Relaxed structures: Al7P2As5

In Al7P2As5, one Al atom in 28 (site 7 of 7) was replaced by Mg, Sn or Hg. All runs used one cell of 56 atoms, in which the atoms and the lattice relaxed.

Mg substituting for Al (site 7 of 7) in Al7P2As5 (R3m), 1 in 28, spin-polarized, relaxed in r2SCAN:
{"group": "R3m", "cell": {"a": 7.948, "c": 68.513}, "sites": [["Al", "3a", 0, 0, 0.1433], ["Al", "3a", 0, 0, 0.284], ["Al", "3a", 0, 0, 0.4301], ["Al", "3a", 0, 0, 0.57], ["Al", "3a", 0, 0, 0.8574], ["Al", "3a", 0, 0, 0.9999], ["Al", "9b", 0.0003, 0.5001, 0.1427], ["Al", "9b", 0.0004, 0.5002, 0.4308], ["Al", "9b", 0.0007, 0.5004, 0.5697], ["Al", "9b", 0.0033, 0.5016, 0.9995], ["Al", "9b", 0.1669, 0.3338, 0.6181], ["Al", "9b", 0.1669, 0.3339, 0.0486], ["Al", "9b", 0.167, 0.3341, 0.191], ["As", "3a", 0, 0, 0.0359], ["As", "3a", 0, 0, 0.1791], ["As", "3a", 0, 0, 0.3197], ["As", "3a", 0, 0, 0.606], ["As", "3a", 0, 0, 0.753], ["As", "9b", 0.0006, 0.5003, 0.1786], ["As", "9b", 0.001, 0.5005, 0.7512], ["As", "9b", 0.0013, 0.5007, 0.6056], ["As", "9b", 0.0111, 0.5055, 0.035], ["As", "9b", 0.1669, 0.3338, 0.6541], ["Mg", "3a", 0, 0, 0.7162], ["P", "3a", 0, 0, 0.4649], ["P", "3a", 0, 0, 0.8921], ["P", "9b", 0.1669, 0.3339, 0.2257], ["P", "9b", 0.1679, 0.3359, 0.7988]]}

Mg substituting for Al (site 7 of 7) in Al7P2As5 (R3m), 1 in 28, spin-polarized, relaxed in PBE:
{"group": "R3m", "cell": {"a": 8.009, "c": 69.047}, "sites": [["Al", "3a", 0, 0, 0], ["Al", "3a", 0, 0, 0.1426], ["Al", "3a", 0, 0, 0.4301], ["Al", "3a", 0, 0, 0.5698], ["Al", "3a", 0, 0, 0.716], ["Al", "3a", 0, 0, 0.8566], ["Al", "9b", 0.0004, 0.5002, 0.7153], ["Al", "9b", 0.0008, 0.5004, 0.1423], ["Al", "9b", 0.0011, 0.5005, 0.2848], ["Al", "9b", 0.1668, 0.3336, 0.9023], ["Al", "9b", 0.1668, 0.3336, 0.1907], ["Al", "9b", 0.1671, 0.3341, 0.7638], ["Al", "9b", 0.1684, 0.3367, 0.3338], ["As", "3a", 0, 0, 0.2469], ["As", "3a", 0, 0, 0.3941], ["As", "3a", 0, 0, 0.6804], ["As", "3a", 0, 0, 0.8208], ["As", "3a", 0, 0, 0.964], ["As", "9b", 0.0004, 0.5002, 0.6793], ["As", "9b", 0.167, 0.3339, 0.1548], ["As", "9b", 0.1672, 0.3343, 0.5821], ["As", "9b", 0.1674, 0.3347, 0.7278], ["As", "9b", 0.1717, 0.3434, 0.2983], ["Mg", "3a", 0, 0, 0.2837], ["P", "3a", 0, 0, 0.108], ["P", "3a", 0, 0, 0.5351], ["P", "9b", 0.0006, 0.5003, 0.1076], ["P", "9b", 0.0027, 0.5013, 0.5344]]}

Sn substituting for Al (site 7 of 7) in Al7P2As5 (R3m), 1 in 28, relaxed in r2SCAN:
{"group": "R3m", "cell": {"a": 7.969, "c": 68.274}, "sites": [["Al", "3a", 0, 0, 0.0003], ["Al", "3a", 0, 0, 0.1426], ["Al", "3a", 0, 0, 0.4301], ["Al", "3a", 0, 0, 0.5695], ["Al", "3a", 0, 0, 0.7159], ["Al", "3a", 0, 0, 0.8569], ["Al", "9b", 0.0002, 0.5001, 0.7154], ["Al", "9b", 0.0005, 0.5003, 0.1424], ["Al", "9b", 0.0054, 0.5027, 0.5692], ["Al", "9b", 0.1669, 0.3338, 0.1906], ["Al", "9b", 0.1669, 0.3338, 0.7637], ["Al", "9b", 0.1676, 0.3351, 0.3343], ["Al", "9b", 0.1688, 0.3376, 0.6178], ["As", "3a", 0, 0, 0.2466], ["As", "3a", 0, 0, 0.394], ["As", "3a", 0, 0, 0.68], ["As", "3a", 0, 0, 0.821], ["As", "3a", 0, 0, 0.9641], ["As", "9b", 0.0006, 0.5003, 0.2487], ["As", "9b", 0.0007, 0.5004, 0.6792], ["As", "9b", 0.1668, 0.3336, 0.1547], ["As", "9b", 0.1672, 0.3343, 0.7276], ["As", "9b", 0.1772, 0.3544, 0.2982], ["P", "3a", 0, 0, 0.1078], ["P", "3a", 0, 0, 0.5349], ["P", "9b", 0.0003, 0.5002, 0.1076], ["P", "9b", 0.001, 0.5005, 0.5346], ["Sn", "3a", 0, 0, 0.285]]}

Sn substituting for Al (site 7 of 7) in Al7P2As5 (R3m), 1 in 28, relaxed in PBE:
{"group": "R3m", "cell": {"a": 8.032, "c": 68.813}, "sites": [["Al", "3a", 0, 0, 0.0003], ["Al", "3a", 0, 0, 0.1426], ["Al", "3a", 0, 0, 0.4303], ["Al", "3a", 0, 0, 0.5693], ["Al", "3a", 0, 0, 0.7161], ["Al", "3a", 0, 0, 0.8569], ["Al", "9b", 0.0002, 0.5001, 0.7155], ["Al", "9b", 0.0006, 0.5003, 0.1423], ["Al", "9b", 0.0055, 0.5028, 0.569], ["Al", "9b", 0.1669, 0.3338, 0.1906], ["Al", "9b", 0.167, 0.3339, 0.7638], ["Al", "9b", 0.1676, 0.3352, 0.3344], ["Al", "9b", 0.1689, 0.3379, 0.6177], ["As", "3a", 0, 0, 0.2463], ["As", "3a", 0, 0, 0.3942], ["As", "3a", 0, 0, 0.6801], ["As", "3a", 0, 0, 0.821], ["As", "3a", 0, 0, 0.9641], ["As", "9b", 0.0006, 0.5003, 0.2485], ["As", "9b", 0.0008, 0.5004, 0.6793], ["As", "9b", 0.1668, 0.3336, 0.1547], ["As", "9b", 0.1672, 0.3344, 0.7277], ["As", "9b", 0.1777, 0.3554, 0.2982], ["P", "3a", 0, 0, 0.1079], ["P", "3a", 0, 0, 0.5348], ["P", "9b", 0.0004, 0.5002, 0.1076], ["P", "9b", 0.0011, 0.5006, 0.5345], ["Sn", "3a", 0, 0, 0.2849]]}

Hg substituting for Al (site 7 of 7) in Al7P2As5 (R3m), 1 in 28, spin-polarized, relaxed in r2SCAN:
{"group": "R3m", "cell": {"a": 7.952, "c": 68.538}, "sites": [["Al", "3a", 0, 0, 0.1435], ["Al", "3a", 0, 0, 0.2839], ["Al", "3a", 0, 0, 0.4302], ["Al", "3a", 0, 0, 0.5701], ["Al", "3a", 0, 0, 0.8574], ["Al", "3a", 0, 0, 0.9998], ["Al", "9b", 0.0004, 0.5002, 0.1427], ["Al", "9b", 0.0009, 0.5004, 0.5697], ["Al", "9b", 0.0017, 0.5009, 0.7153], ["Al", "9b", 0.0033, 0.5016, 0.9992], ["Al", "9b", 0.1669, 0.3338, 0.6181], ["Al", "9b", 0.1671, 0.3342, 0.1911], ["Al", "9b", 0.1678, 0.3356, 0.7642], ["As", "3a", 0, 0, 0.0358], ["As", "3a", 0, 0, 0.1792], ["As", "3a", 0, 0, 0.3195], ["As", "3a", 0, 0, 0.606], ["As", "3a", 0, 0, 0.7538], ["As", "9b", 0.0006, 0.5003, 0.7512], ["As", "9b", 0.0006, 0.5003, 0.1786], ["As", "9b", 0.0015, 0.5007, 0.6056], ["As", "9b", 0.017, 0.5085, 0.0348], ["As", "9b", 0.167, 0.3339, 0.6541], ["Hg", "3a", 0, 0, 0.7164], ["P", "3a", 0, 0, 0.4649], ["P", "3a", 0, 0, 0.892], ["P", "9b", 0.167, 0.334, 0.2257], ["P", "9b", 0.168, 0.3361, 0.7989]]}

Hg substituting for Al (site 7 of 7) in Al7P2As5 (R3m), 1 in 28, spin-polarized, relaxed in PBE:
{"group": "R3m", "cell": {"a": 8.015, "c": 69.084}, "sites": [["Al", "3a", 0, 0, 0.0002], ["Al", "3a", 0, 0, 0.1426], ["Al", "3a", 0, 0, 0.4301], ["Al", "3a", 0, 0, 0.5697], ["Al", "3a", 0, 0, 0.7163], ["Al", "3a", 0, 0, 0.8565], ["Al", "9b", 0.0005, 0.5003, 0.7153], ["Al", "9b", 0.0009, 0.5005, 0.1422], ["Al", "9b", 0.0022, 0.5011, 0.5689], ["Al", "9b", 0.1669, 0.3337, 0.1907], ["Al", "9b", 0.1671, 0.3343, 0.7638], ["Al", "9b", 0.1674, 0.3349, 0.618], ["Al", "9b", 0.1685, 0.337, 0.3342], ["As", "3a", 0, 0, 0.2461], ["As", "3a", 0, 0, 0.3941], ["As", "3a", 0, 0, 0.6806], ["As", "3a", 0, 0, 0.8208], ["As", "3a", 0, 0, 0.9641], ["As", "9b", 0.0005, 0.5003, 0.6793], ["As", "9b", 0.167, 0.334, 0.582], ["As", "9b", 0.167, 0.334, 0.1547], ["As", "9b", 0.1675, 0.3349, 0.7279], ["As", "9b", 0.1751, 0.3503, 0.2985], ["Hg", "3a", 0, 0, 0.2835], ["P", "3a", 0, 0, 0.108], ["P", "3a", 0, 0, 0.535], ["P", "9b", 0.0007, 0.5003, 0.1076], ["P", "9b", 0.0028, 0.5014, 0.5343]]}
